Relaxed structures: WMoS2Se2

One point defect at a time was put into WMoS2Se2: Se-on-S antisite; Mo vacancy; Se interstitial. The perfect cell has 24 atoms. Its lattice was held, and the atoms relaxed.

A neutral Se-on-S antisite in WMoS2Se2 (P-6m2), 24-atom cell, relaxed in PBE+D3(BJ) (VASP):
{"group": "P3m1", "cell": {"a": 6.428, "c": 12.412}, "sites": [["Mo", "1c", "2/3", "1/3", 0.4981], ["Mo", "3d", 0.1682, 0.3363, 0.4979], ["S", "1a", 0, 0, 0.3757], ["S", "3d", 0.0001, 0.5001, 0.6223], ["S", "3d", 0.5003, 0.0006, 0.3733], ["Se", "1a", 0, 0, 0.6351], ["Se", "1c", "2/3", "1/3", 0.1389], ["Se", "1c", "2/3", "1/3", 0.8627], ["Se", "3d", 0.1665, 0.3331, 0.1387], ["Se", "3d", 0.1671, 0.3343, 0.8632], ["W", "1a", 0, 0, 0.0006], ["W", "3d", 0.5002, 0.0004, 0.001]]}

A neutral Mo vacancy in WMoS2Se2 (P-6m2), 24-atom cell, spin-polarized, relaxed in PBE+D3(BJ) (VASP):
{"group": "P-6m2", "cell": {"a": 6.428, "c": 12.412}, "sites": [["Mo", "3k", 0.5041, 0.0083, 0.5], ["S", "2h", "1/3", "2/3", 0.3775], ["S", "6n", 0.3392, 0.1696, 0.3768], ["Se", "2g", 0, 0, 0.1383], ["Se", "6n", 0.5, 0, 0.1381], ["W", "1c", "1/3", "2/3", 0], ["W", "3j", 0.3329, 0.1664, 0]]}

A neutral Se interstitial in WMoS2Se2 (P-6m2), 24-atom cell, relaxed in PBE+D3(BJ) (VASP):
25
Lattice="6.4279 0 0 -3.2139 5.5667 0 0 0 12.4124" pbc="T T T"
W 2.401 1.44 0.296
W 0.839 4.145 0.296
W -2.38 4.194 0.252
W -0.709 1.448 0.35
Se 4.041 0.479 1.949
Se 0.852 0.455 1.984
Se -0.788 3.297 1.984
Se 2.454 3.274 1.973
S 0.727 2.277 4.358
S 3.982 2.266 4.359
S -0.856 5.074 4.357
S 2.345 5.101 4.359
Mo 3.914 4.117 5.838
Mo 2.345 1.398 5.851
Mo 5.567 1.36 5.926
Mo 0.774 4.118 5.851
S -0.902 5.048 7.217
S 3.933 2.296 7.44
S 2.347 5.044 7.44
S 0.76 2.296 7.455
Se -0.068 5.529 9.153
Se 2.437 3.264 10.939
Se 0.821 0.505 10.975
Se -0.761 3.244 10.975
Se 4.121 0.526 11.204
